Relaxed structures: ZnAg3

One point defect at a time was put into ZnAg3: Zn vacancy; C interstitial. The perfect cell has 24 atoms. Its lattice was held, and the atoms relaxed.

ZnAg3 (P63/mmc), relaxed in LDA (CP2K):
{"group": "P6_3/mmc", "cell": {"a": 5.591, "c": 4.602}, "sites": [["Ag", "6h", 0.1684, 0.3368, 0.75], ["Zn", "2c", "1/3", "2/3", 0.25]]}

A neutral Zn vacancy in ZnAg3 (P63/mmc), 24-atom cell, relaxed in r2SCAN (VASP):
{"group": "R32", "cell": {"a": 9.89, "c": 14.006}, "sites": [["Ag", "9d", 0, 0.1651, 0], ["Ag", "9e", 0, 0.5023, 0.5], ["Ag", "18f", 0.0004, 0.1648, 0.3332], ["Ag", "18f", 0.0022, 0.5028, 0.1677], ["Zn", "6c", 0, 0, 0.168], ["Zn", "9d", 0, 0.6617, 0]]}

A neutral Zn vacancy in ZnAg3 (P63/mmc), 24-atom cell, relaxed in PBEsol (VASP):
{"group": "R32", "cell": {"a": 9.761, "c": 13.898}, "sites": [["Ag", "9d", 0, 0.1654, 0], ["Ag", "9e", 0, 0.5022, 0.5], ["Ag", "18f", 0.0003, 0.1649, 0.3331], ["Ag", "18f", 0.0024, 0.5026, 0.1675], ["Zn", "6c", 0, 0, 0.1675], ["Zn", "9d", 0, 0.6623, 0]]}

A neutral Zn vacancy in ZnAg3 (P63/mmc), 24-atom cell, relaxed in LDA (CP2K):
{"group": "R32", "cell": {"a": 9.685, "c": 13.805}, "sites": [["Ag", "9d", 0, 0.1653, 0], ["Ag", "9e", 0, 0.5023, 0.5], ["Ag", "18f", 0.0002, 0.1648, 0.3332], ["Ag", "18f", 0.0023, 0.5026, 0.1674], ["Zn", "6c", 0, 0, 0.1676], ["Zn", "9d", 0, 0.662, 0]]}

A neutral C interstitial in ZnAg3 (P63/mmc), 24-atom cell, relaxed in r2SCAN (VASP):
{"group": "P-1", "cell": {"a": 7.376, "b": 7.376, "c": 7.376, "alpha": 84.2, "beta": 84.2, "gamma": 84.2}, "sites": [["Ag", "2i", 0.0785, 0.4166, 0.2498], ["Ag", "2i", 0.0787, 0.2528, 0.9148], ["Ag", "2i", 0.0844, 0.916, 0.7514], ["Ag", "2i", 0.2454, 0.411, 0.5863], ["Ag", "2i", 0.246, 0.075, 0.4218], ["Ag", "2i", 0.2488, 0.912, 0.0834], ["Ag", "2i", 0.4061, 0.5956, 0.2701], ["Ag", "2i", 0.413, 0.226, 0.0862], ["Ag", "2i", 0.4169, 0.7513, 0.5899], ["C", "1e", 0.5, 0.5, 0], ["Zn", "2i", 0.0805, 0.7489, 0.4218], ["Zn", "2i", 0.2478, 0.5825, 0.9149], ["Zn", "2i", 0.4117, 0.0832, 0.7466]]}

A neutral C interstitial in ZnAg3 (P63/mmc), 24-atom cell, relaxed in PBEsol (VASP):
{"group": "P-1", "cell": {"a": 7.295, "b": 7.295, "c": 7.295, "alpha": 83.98, "beta": 83.98, "gamma": 83.98}, "sites": [["Ag", "2i", 0.0749, 0.4216, 0.2473], ["Ag", "2i", 0.0835, 0.2491, 0.9172], ["Ag", "2i", 0.0876, 0.9177, 0.7501], ["Ag", "2i", 0.2288, 0.0862, 0.4123], ["Ag", "2i", 0.2499, 0.4098, 0.5834], ["Ag", "2i", 0.2515, 0.9145, 0.0792], ["Ag", "2i", 0.4046, 0.7316, 0.5924], ["Ag", "2i", 0.4117, 0.5857, 0.2452], ["Ag", "2i", 0.4169, 0.2492, 0.0805], ["C", "1f", 0.5, 0, 0.5], ["Zn", "2i", 0.083, 0.7464, 0.4123], ["Zn", "2i", 0.2508, 0.578, 0.9197], ["Zn", "2i", 0.4167, 0.0862, 0.7556]]}

A neutral C interstitial in ZnAg3 (P63/mmc), 24-atom cell, relaxed in LDA (CP2K):
{"group": "P-1", "cell": {"a": 7.241, "b": 7.241, "c": 7.241, "alpha": 83.93, "beta": 83.93, "gamma": 83.93}, "sites": [["Ag", "2i", 0.074, 0.4217, 0.2479], ["Ag", "2i", 0.0834, 0.2495, 0.9176], ["Ag", "2i", 0.0885, 0.9181, 0.7506], ["Ag", "2i", 0.2276, 0.0855, 0.4125], ["Ag", "2i", 0.2504, 0.4081, 0.5833], ["Ag", "2i", 0.2519, 0.9145, 0.0793], ["Ag", "2i", 0.4038, 0.7308, 0.5928], ["Ag", "2i", 0.4113, 0.5861, 0.2447], ["Ag", "2i", 0.4168, 0.2491, 0.0812], ["C", "1f", 0.5, 0, 0.5], ["Zn", "2i", 0.0833, 0.746, 0.412], ["Zn", "2i", 0.2507, 0.5775, 0.9202], ["Zn", "2i", 0.4169, 0.0862, 0.756]]}
